Relaxed structures: CuCrTe2

Hydrostatic pressure was applied to CuCrTe2. The atoms and the lattice relaxed at each pressure.

CuCrTe2 (R-3m), spin-polarized, relaxed in PBEsol:
{"group": "R-3m", "cell": {"a": 3.955, "c": 23.081}, "sites": [["Cr", "3b", 0, 0, 0.5], ["Cu", "3a", 0, 0, 0], ["Te", "6c", 0, 0, 0.1048]]}

CuCrTe2 (R-3m), at 2 GPa, spin-polarized, relaxed in PBEsol:
{"group": "R-3m", "cell": {"a": 3.866, "c": 23.097}, "sites": [["Cr", "3b", 0, 0, 0.5], ["Cu", "3a", 0, 0, 0], ["Te", "6c", 0, 0, 0.104]]}

CuCrTe2 (R-3m), at 2 GPa, spin-polarized, relaxed in r2SCAN:
{"group": "R-3m", "cell": {"a": 3.971, "c": 23.19}, "sites": [["Cr", "3b", 0, 0, 0.5], ["Cu", "3a", 0, 0, 0], ["Te", "6c", 0, 0, 0.1039]]}

CuCrTe2 (R-3m), at 2 GPa, spin-polarized, relaxed in HSE06:
{"group": "R-3m", "cell": {"a": 3.984, "c": 23.229}, "sites": [["Cr", "3b", 0, 0, 0.5], ["Cu", "3a", 0, 0, 0], ["Te", "6c", 0, 0, 0.1047]]}

CuCrTe2 (R-3m), at 4 GPa, spin-polarized, relaxed in PBEsol:
{"group": "R-3m", "cell": {"a": 3.712, "c": 23.386}, "sites": [["Cr", "3b", 0, 0, 0.5], ["Cu", "3a", 0, 0, 0], ["Te", "6c", 0, 0, 0.1024]]}

CuCrTe2 (R-3m), at 4 GPa, spin-polarized, relaxed in r2SCAN:
{"group": "R-3m", "cell": {"a": 3.903, "c": 23.147}, "sites": [["Cr", "3b", 0, 0, 0.5], ["Cu", "3a", 0, 0, 0], ["Te", "6c", 0, 0, 0.1034]]}

CuCrTe2 (R-3m), at 4 GPa, spin-polarized, relaxed in HSE06:
{"group": "R-3m", "cell": {"a": 3.917, "c": 23.171}, "sites": [["Cr", "3b", 0, 0, 0.5], ["Cu", "3a", 0, 0, 0], ["Te", "6c", 0, 0, 0.1042]]}

CuCrTe2 (R-3m), at 6 GPa, spin-polarized, relaxed in PBEsol:
{"group": "R-3m", "cell": {"a": 3.567, "c": 23.71}, "sites": [["Cr", "3b", 0, 0, 0.5], ["Cu", "3a", 0, 0, 0], ["Te", "6c", 0, 0, 0.1009]]}

CuCrTe2 (R-3m), at 6 GPa, spin-polarized, relaxed in r2SCAN (doubtful):
{"group": "R-3m", "cell": {"a": 3.842, "c": 23.121}, "sites": [["Cr", "3b", 0, 0, 0.5], ["Cu", "3a", 0, 0, 0], ["Te", "6c", 0, 0, 0.1029]]}

CuCrTe2 (R-3m), at 6 GPa, spin-polarized, relaxed in HSE06 (doubtful):
{"group": "R-3m", "cell": {"a": 3.858, "c": 23.124}, "sites": [["Cr", "3b", 0, 0, 0.5], ["Cu", "3a", 0, 0, 0], ["Te", "6c", 0, 0, 0.1037]]}

CuCrTe2 (R-3m), at 8 GPa, spin-polarized, relaxed in PBEsol:
{"group": "R-3m", "cell": {"a": 3.475, "c": 23.878}, "sites": [["Cr", "3b", 0, 0, 0.5], ["Cu", "3a", 0, 0, 0], ["Te", "6c", 0, 0, 0.0999]]}

CuCrTe2 (R-3m), at 8 GPa, spin-polarized, relaxed in r2SCAN (doubtful):
{"group": "R-3m", "cell": {"a": 3.787, "c": 23.107}, "sites": [["Cr", "3b", 0, 0, 0.5], ["Cu", "3a", 0, 0, 0], ["Te", "6c", 0, 0, 0.1024]]}

CuCrTe2 (R-3m), at 8 GPa, spin-polarized, relaxed in HSE06 (doubtful):
{"group": "R-3m", "cell": {"a": 3.805, "c": 23.089}, "sites": [["Cr", "3b", 0, 0, 0.5], ["Cu", "3a", 0, 0, 0], ["Te", "6c", 0, 0, 0.1032]]}
